Relaxed structures: Ba2RuAlO6

One point defect at a time was put into Ba2RuAlO6: O vacancy; Ba vacancy. The perfect cell has 30 atoms. Its lattice was held, and the atoms relaxed.

Ba2RuAlO6 (Fm-3m), spin-polarized, not the ground state, relaxed in r2SCAN (VASP):
{"group": "Fm-3m", "cell": {"a": 7.898}, "sites": [["Al", "4a", 0, 0, 0], ["Ba", "8c", 0.25, 0.25, 0.25], ["O", "24e", 0, 0, 0.2483], ["Ru", "4b", 0, 0, 0.5]]}

Ba2RuAlO6 (Fm-3m), spin-polarized, not the ground state, relaxed in PBEsol (Quantum ESPRESSO):
{"group": "Fm-3m", "cell": {"a": 7.871}, "sites": [["Al", "4a", 0, 0, 0], ["Ba", "8c", 0.25, 0.25, 0.25], ["O", "24e", 0, 0, 0.2487], ["Ru", "4b", 0, 0, 0.5]]}

A neutral O vacancy in Ba2RuAlO6 (Fm-3m), 30-atom cell, spin-polarized, not the ground state, relaxed in r2SCAN (VASP):
{"group": "Fmm2", "cell": {"a": 7.898, "b": 23.693, "c": 7.898}, "sites": [["Al", "4a", 0, 0, 0.3586], ["Al", "8c", 0, 0.1672, 0.8338], ["Ba", "8b", 0.25, 0.25, 0.0823], ["Ba", "16e", 0.2463, 0.0854, 0.5839], ["O", "4a", 0, 0, 0.5793], ["O", "8c", 0, 0.0777, 0.3163], ["O", "8c", 0, 0.0833, 0.8437], ["O", "8c", 0, 0.1645, 0.5879], ["O", "8c", 0, 0.167, 0.0776], ["O", "8c", 0, 0.2495, 0.8331], ["O", "8d", 0.2473, 0, 0.3349], ["O", "16e", 0.2486, 0.1663, 0.8325], ["Ru", "4a", 0, 0, 0.8326], ["Ru", "8c", 0, 0.1669, 0.3297]]}

A neutral O vacancy in Ba2RuAlO6 (Fm-3m), 30-atom cell, spin-polarized, not the ground state, relaxed in PBEsol (Quantum ESPRESSO):
{"group": "Fmm2", "cell": {"a": 7.871, "b": 23.613, "c": 7.871}, "sites": [["Al", "4a", 0, 0, 0.3568], ["Al", "8c", 0, 0.167, 0.8338], ["Ba", "8b", 0.25, 0.25, 0.0824], ["Ba", "16e", 0.2467, 0.0851, 0.5838], ["O", "4a", 0, 0, 0.5802], ["O", "8c", 0, 0.0792, 0.3191], ["O", "8c", 0, 0.0831, 0.8434], ["O", "8c", 0, 0.1646, 0.5856], ["O", "8c", 0, 0.167, 0.0795], ["O", "8c", 0, 0.2499, 0.8332], ["O", "8d", 0.2457, 0, 0.3332], ["O", "16e", 0.2478, 0.1663, 0.8324], ["Ru", "4a", 0, 0, 0.8325], ["Ru", "8c", 0, 0.1667, 0.3302]]}

A neutral Ba vacancy in Ba2RuAlO6 (Fm-3m), 30-atom cell, spin-polarized, not the ground state, relaxed in r2SCAN (VASP):
{"group": "I-4m2", "cell": {"a": 5.584, "c": 23.693}, "sites": [["Al", "2a", 0, 0, 0], ["Al", "4e", 0, 0, 0.3302], ["Ba", "2d", 0, 0.5, 0.75], ["Ba", "4f", 0, 0.5, 0.0868], ["Ba", "4f", 0, 0.5, 0.5837], ["O", "4e", 0, 0, 0.0841], ["O", "4e", 0, 0, 0.2497], ["O", "4e", 0, 0, 0.4156], ["O", "8g", 0.2489, 0.2489, 0], ["O", "16j", 0.2455, 0.2527, 0.8331], ["Ru", "2b", 0, 0, 0.5], ["Ru", "4e", 0, 0, 0.1703]]}

A neutral Ba vacancy in Ba2RuAlO6 (Fm-3m), 30-atom cell, spin-polarized, not the ground state, relaxed in PBEsol (Quantum ESPRESSO):
{"group": "I-4m2", "cell": {"a": 5.566, "c": 23.613}, "sites": [["Al", "2d", 0, 0.5, 0.75], ["Al", "4f", 0, 0.5, 0.0802], ["Ba", "2b", 0, 0, 0.5], ["Ba", "4e", 0, 0, 0.1632], ["Ba", "4e", 0, 0, 0.3338], ["O", "4f", 0, 0.5, 0.1659], ["O", "4f", 0, 0.5, 0.5005], ["O", "4f", 0, 0.5, 0.666], ["O", "8h", 0.2495, 0.2505, 0.75], ["O", "16j", 0.2452, 0.2477, 0.5833], ["Ru", "2c", 0, 0.5, 0.25], ["Ru", "4f", 0, 0.5, 0.5801]]}
